Relaxed structures: WSi3C4

Biaxial strain was applied to WSi3C4 in the (001) plane. Positive strain is tensile. Indices refer to the conventional cell of the ordered crystal (Amm2). The atoms and the rest of the lattice relaxed, so that the only stress is the imposed one.

WSi3C4 (Amm2), relaxed in PBEsol:
{"group": "Amm2", "cell": {"a": 3.08, "b": 6.344, "c": 9.072}, "sites": [["C", "2a", 0, 0, 0.4904], ["C", "2a", 0, 0, 0.9972], ["C", "4e", 0.5, 0.2333, 0.2545], ["Si", "2b", 0.5, 0, 0.1226], ["Si", "4d", 0, 0.2489, 0.8731], ["W", "2b", 0.5, 0, 0.6346]]}

WSi3C4 (Amm2), relaxed in HSE12s:
{"group": "Amm2", "cell": {"a": 3.053, "b": 6.323, "c": 9.081}, "sites": [["C", "2a", 0, 0, 0.4906], ["C", "2a", 0, 0, 0.9931], ["C", "4e", 0.5, 0.2277, 0.254], ["Si", "2b", 0.5, 0, 0.1191], ["Si", "4d", 0, 0.2431, 0.3721], ["W", "2b", 0.5, 0, 0.6449]]}

WSi3C4 (Amm2), relaxed in HSE06:
{"group": "Amm2", "cell": {"a": 3.059, "b": 6.334, "c": 9.107}, "sites": [["C", "2a", 0, 0, 0.4908], ["C", "2a", 0, 0, 0.993], ["C", "4e", 0.5, 0.2277, 0.254], ["Si", "2b", 0.5, 0, 0.119], ["Si", "4d", 0, 0.2431, 0.3722], ["W", "2b", 0.5, 0, 0.6448]]}

WSi3C4 (Amm2), -1.5% biaxial strain in the (001) plane, relaxed in r2SCAN:
{"group": "Amm2", "cell": {"a": 3.023, "b": 6.252, "c": 9.249}, "sites": [["C", "2a", 0, 0, 0.4885], ["C", "2a", 0, 0, 0.9945], ["C", "4e", 0.5, 0.2291, 0.2545], ["Si", "2b", 0.5, 0, 0.12], ["Si", "4d", 0, 0.2442, 0.3729], ["W", "2b", 0.5, 0, 0.6422]]}

WSi3C4 (Amm2), -1.5% biaxial strain in the (001) plane, relaxed in PBEsol:
{"group": "Amm2", "cell": {"a": 3.034, "b": 6.25, "c": 9.21}, "sites": [["C", "2a", 0, 0, 0.4901], ["C", "2a", 0, 0, 0.9955], ["C", "4e", 0.5, 0.2308, 0.2545], ["Si", "2b", 0.5, 0, 0.1207], ["Si", "4d", 0, 0.2477, 0.3731], ["W", "2b", 0.5, 0, 0.6384]]}

WSi3C4 (Amm2), -1.5% biaxial strain in the (001) plane, relaxed in HSE12s:
{"group": "Amm2", "cell": {"a": 3.007, "b": 6.228, "c": 9.202}, "sites": [["C", "2a", 0, 0, 0.4901], ["C", "2a", 0, 0, 0.9933], ["C", "4e", 0.5, 0.2275, 0.2543], ["Si", "2b", 0.5, 0, 0.1189], ["Si", "4d", 0, 0.243, 0.3725], ["W", "2b", 0.5, 0, 0.6442]]}

WSi3C4 (Amm2), -1.5% biaxial strain in the (001) plane, relaxed in HSE06:
{"group": "Amm2", "cell": {"a": 3.013, "b": 6.238, "c": 9.228}, "sites": [["C", "2a", 0, 0, 0.4902], ["C", "2a", 0, 0, 0.9933], ["C", "4e", 0.5, 0.2276, 0.2542], ["Si", "2b", 0.5, 0, 0.1188], ["Si", "4d", 0, 0.2431, 0.3725], ["W", "2b", 0.5, 0, 0.6442]]}

WSi3C4 (Amm2), -3% biaxial strain in the (001) plane, relaxed in r2SCAN:
{"group": "Amm2", "cell": {"a": 2.977, "b": 6.157, "c": 9.366}, "sites": [["C", "2a", 0, 0, 0.4877], ["C", "2a", 0, 0, 0.9948], ["C", "4e", 0.5, 0.2292, 0.2548], ["Si", "2b", 0.5, 0, 0.1198], ["Si", "4d", 0, 0.2441, 0.3733], ["W", "2b", 0.5, 0, 0.6414]]}

WSi3C4 (Amm2), -3% biaxial strain in the (001) plane, relaxed in PBEsol:
{"group": "Amm2", "cell": {"a": 2.988, "b": 6.155, "c": 9.339}, "sites": [["C", "2a", 0, 0, 0.4893], ["C", "2a", 0, 0, 0.9951], ["C", "4e", 0.5, 0.2298, 0.2547], ["Si", "2b", 0.5, 0, 0.1198], ["Si", "4d", 0, 0.2463, 0.3734], ["W", "2b", 0.5, 0, 0.6395]]}

WSi3C4 (Amm2), -3% biaxial strain in the (001) plane, relaxed in HSE12s:
{"group": "Amm2", "cell": {"a": 2.961, "b": 6.133, "c": 9.318}, "sites": [["C", "2a", 0, 0, 0.4894], ["C", "2a", 0, 0, 0.9936], ["C", "4e", 0.5, 0.2277, 0.2545], ["Si", "2b", 0.5, 0, 0.1189], ["Si", "4d", 0, 0.2432, 0.3729], ["W", "2b", 0.5, 0, 0.6432]]}

WSi3C4 (Amm2), -3% biaxial strain in the (001) plane, relaxed in HSE06:
{"group": "Amm2", "cell": {"a": 2.968, "b": 6.143, "c": 9.345}, "sites": [["C", "2a", 0, 0, 0.4894], ["C", "2a", 0, 0, 0.9936], ["C", "4e", 0.5, 0.2277, 0.2545], ["Si", "2b", 0.5, 0, 0.1188], ["Si", "4d", 0, 0.2432, 0.373], ["W", "2b", 0.5, 0, 0.6432]]}

WSi3C4 (Amm2), -4.5% biaxial strain in the (001) plane, relaxed in r2SCAN:
{"group": "Amm2", "cell": {"a": 2.931, "b": 6.062, "c": 9.482}, "sites": [["C", "2a", 0, 0, 0.4869], ["C", "2a", 0, 0, 0.9952], ["C", "4e", 0.5, 0.2295, 0.2551], ["Si", "2b", 0.5, 0, 0.1199], ["Si", "4d", 0, 0.2443, 0.3738], ["W", "2b", 0.5, 0, 0.6403]]}

WSi3C4 (Amm2), -4.5% biaxial strain in the (001) plane, relaxed in PBEsol:
{"group": "Amm2", "cell": {"a": 2.942, "b": 6.06, "c": 9.466}, "sites": [["C", "2a", 0, 0, 0.4884], ["C", "2a", 0, 0, 0.995], ["C", "4e", 0.5, 0.2295, 0.255], ["Si", "2b", 0.5, 0, 0.1194], ["Si", "4d", 0, 0.2456, 0.3738], ["W", "2b", 0.5, 0, 0.6395]]}

WSi3C4 (Amm2), -4.5% biaxial strain in the (001) plane, relaxed in HSE12s:
{"group": "Amm2", "cell": {"a": 2.915, "b": 6.038, "c": 9.435}, "sites": [["C", "2a", 0, 0, 0.4885], ["C", "2a", 0, 0, 0.9941], ["C", "4e", 0.5, 0.2281, 0.2549], ["Si", "2b", 0.5, 0, 0.119], ["Si", "4d", 0, 0.2434, 0.3734], ["W", "2b", 0.5, 0, 0.642]]}

WSi3C4 (Amm2), -4.5% biaxial strain in the (001) plane, relaxed in HSE06:
{"group": "Amm2", "cell": {"a": 2.922, "b": 6.048, "c": 9.465}, "sites": [["C", "2a", 0, 0, 0.4885], ["C", "2a", 0, 0, 0.9941], ["C", "4e", 0.5, 0.2282, 0.2548], ["Si", "2b", 0.5, 0, 0.1189], ["Si", "4d", 0, 0.2434, 0.3735], ["W", "2b", 0.5, 0, 0.6419]]}

WSi3C4 (Amm2), -4.5% biaxial strain in the (001) plane, other dimensions held, relaxed in r2SCAN:
{"group": "Amm2", "cell": {"a": 2.931, "b": 6.062, "c": 9.131}, "sites": [["C", "2a", 0, 0, 0.4881], ["C", "2a", 0, 0, 0.9934], ["C", "4e", 0.5, 0.2257, 0.255], ["Si", "2b", 0.5, 0, 0.1187], ["Si", "4d", 0, 0.2445, 0.3732], ["W", "2b", 0.5, 0, 0.6434]]}

WSi3C4 (Amm2), -4.5% biaxial strain in the (001) plane, other dimensions held, relaxed in PBEsol:
{"group": "Amm2", "cell": {"a": 2.942, "b": 6.06, "c": 9.07}, "sites": [["C", "2a", 0, 0, 0.4894], ["C", "2a", 0, 0, 0.994], ["C", "4e", 0.5, 0.2264, 0.255], ["Si", "2b", 0.5, 0, 0.1188], ["Si", "4d", 0, 0.247, 0.3733], ["W", "2b", 0.5, 0, 0.6411]]}

WSi3C4 (Amm2), -4.5% biaxial strain in the (001) plane, other dimensions held, relaxed in HSE12s:
{"group": "Amm2", "cell": {"a": 2.915, "b": 6.038, "c": 9.082}, "sites": [["C", "2a", 0, 0, 0.49], ["C", "2a", 0, 0, 0.992], ["C", "4e", 0.5, 0.2241, 0.2547], ["Si", "2b", 0.5, 0, 0.1176], ["Si", "4d", 0, 0.2431, 0.3728], ["W", "2b", 0.5, 0, 0.6454]]}

WSi3C4 (Amm2), -4.5% biaxial strain in the (001) plane, other dimensions held, relaxed in HSE06:
{"group": "Amm2", "cell": {"a": 2.922, "b": 6.048, "c": 9.108}, "sites": [["C", "2a", 0, 0, 0.4901], ["C", "2a", 0, 0, 0.992], ["C", "4e", 0.5, 0.2241, 0.2547], ["Si", "2b", 0.5, 0, 0.1174], ["Si", "4d", 0, 0.2431, 0.3729], ["W", "2b", 0.5, 0, 0.6454]]}
